Relaxed structures: In3YSb2Te6

In In3YSb2Te6, every Te atom was replaced by S or Se. Each began in the structure of In3YSb2Te6, and the atoms and the lattice relaxed within its symmetry.

In3YSb2Te6 (Cm), relaxed in HSE06 (our DFT code):
{"group": "Cm", "cell": {"a": 7.578, "b": 13.127, "c": 8.69, "beta": 107.0}, "sites": [["In", "2a", 0.0076, 0.5, 0.5343], ["In", "4b", 0.011, 0.165, 0.5297], ["Sb", "4b", 0.3356, 0.3335, 0.0064], ["Te", "2a", 0.2386, 0.5, 0.2], ["Te", "2a", 0.4249, 0.5, 0.7744], ["Te", "4b", 0.2316, 0.1694, 0.2001], ["Te", "4b", 0.4244, 0.1662, 0.7742], ["Y", "2a", 0.3279, 0, 0.9833]]}

In3YSb2Te6 (Cm), relaxed in LDA (CP2K):
{"group": "Cm", "cell": {"a": 7.445, "b": 12.911, "c": 8.269, "beta": 107.58}, "sites": [["In", "2a", 0.1653, 0, 0.4858], ["In", "4b", 0.1624, 0.3343, 0.4894], ["Sb", "4b", 0.3335, 0.3334, 0.9997], ["Te", "2a", 0.2403, 0.5, 0.2297], ["Te", "2a", 0.4244, 0.5, 0.778], ["Te", "4b", 0.245, 0.1647, 0.2293], ["Te", "4b", 0.425, 0.1684, 0.7774], ["Y", "2a", 0.3341, 0, 0.0022]]}

In3YSb2S6 (Cm), relaxed in PBEsol (our DFT code):
{"group": "Cm", "cell": {"a": 6.769, "b": 11.725, "c": 7.841, "beta": 106.74}, "sites": [["In", "2a", 0.0153, 0.5, 0.5342], ["In", "4b", 0.0073, 0.1685, 0.5277], ["S", "2a", 0.2384, 0.5, 0.1938], ["S", "2a", 0.4345, 0.5, 0.7808], ["S", "4b", 0.2279, 0.1698, 0.1944], ["S", "4b", 0.4224, 0.1619, 0.7798], ["Sb", "4b", 0.3347, 0.3334, 0.0032], ["Y", "2a", 0.3313, 0, 0.9939]]}

In3YSb2S6 (Cm), relaxed in r2SCAN (our DFT code):
{"group": "Cm", "cell": {"a": 6.837, "b": 11.845, "c": 8.33, "beta": 105.85}, "sites": [["In", "2a", 0.1417, 0, 0.4429], ["In", "4b", 0.1513, 0.3306, 0.4449], ["S", "2a", 0.2289, 0.5, 0.2198], ["S", "2a", 0.4338, 0.5, 0.8279], ["S", "4b", 0.2463, 0.1605, 0.2211], ["S", "4b", 0.4472, 0.1705, 0.8278], ["Sb", "4b", 0.3312, 0.3335, 0.9955], ["Y", "2a", 0.3392, 0, 0.0178]]}

In3YSb2Se6 (Cm), relaxed in PBEsol (our DFT code):
{"group": "Cm", "cell": {"a": 7.036, "b": 12.193, "c": 7.998, "beta": 107.14}, "sites": [["In", "2a", 0.1603, 0, 0.4769], ["In", "4b", 0.1605, 0.3335, 0.4818], ["Sb", "4b", 0.3321, 0.3334, 0.9967], ["Se", "2a", 0.2376, 0.5, 0.2234], ["Se", "2a", 0.4273, 0.5, 0.7927], ["Se", "4b", 0.2434, 0.164, 0.2236], ["Se", "4b", 0.4315, 0.1686, 0.7919], ["Y", "2a", 0.3355, 0, 0.0062]]}

In3YSb2Se6 (Cm), relaxed in r2SCAN (our DFT code):
{"group": "Cm", "cell": {"a": 7.11, "b": 12.318, "c": 8.458, "beta": 106.28}, "sites": [["In", "2a", 0.1474, 0, 0.4518], ["In", "4b", 0.1535, 0.3318, 0.4547], ["Sb", "4b", 0.3307, 0.3335, 0.9935], ["Se", "2a", 0.2345, 0.5, 0.2243], ["Se", "2a", 0.4328, 0.5, 0.815], ["Se", "4b", 0.2456, 0.1626, 0.2253], ["Se", "4b", 0.4409, 0.169, 0.8149], ["Y", "2a", 0.3396, 0, 0.0191]]}

In3YSb2Se6 (Cm), relaxed in LDA (CP2K):
{"group": "Cm", "cell": {"a": 6.988, "b": 12.11, "c": 7.884, "beta": 107.3}, "sites": [["In", "2a", 0.0059, 0.5, 0.5203], ["In", "4b", 0.0051, 0.1669, 0.5166], ["Sb", "4b", 0.3345, 0.3334, 0.0028], ["Se", "2a", 0.2389, 0.5, 0.2118], ["Se", "2a", 0.4295, 0.5, 0.7743], ["Se", "4b", 0.2379, 0.1676, 0.2125], ["Se", "4b", 0.4217, 0.1633, 0.7741], ["Y", "2a", 0.3315, 0, 0.9946]]}
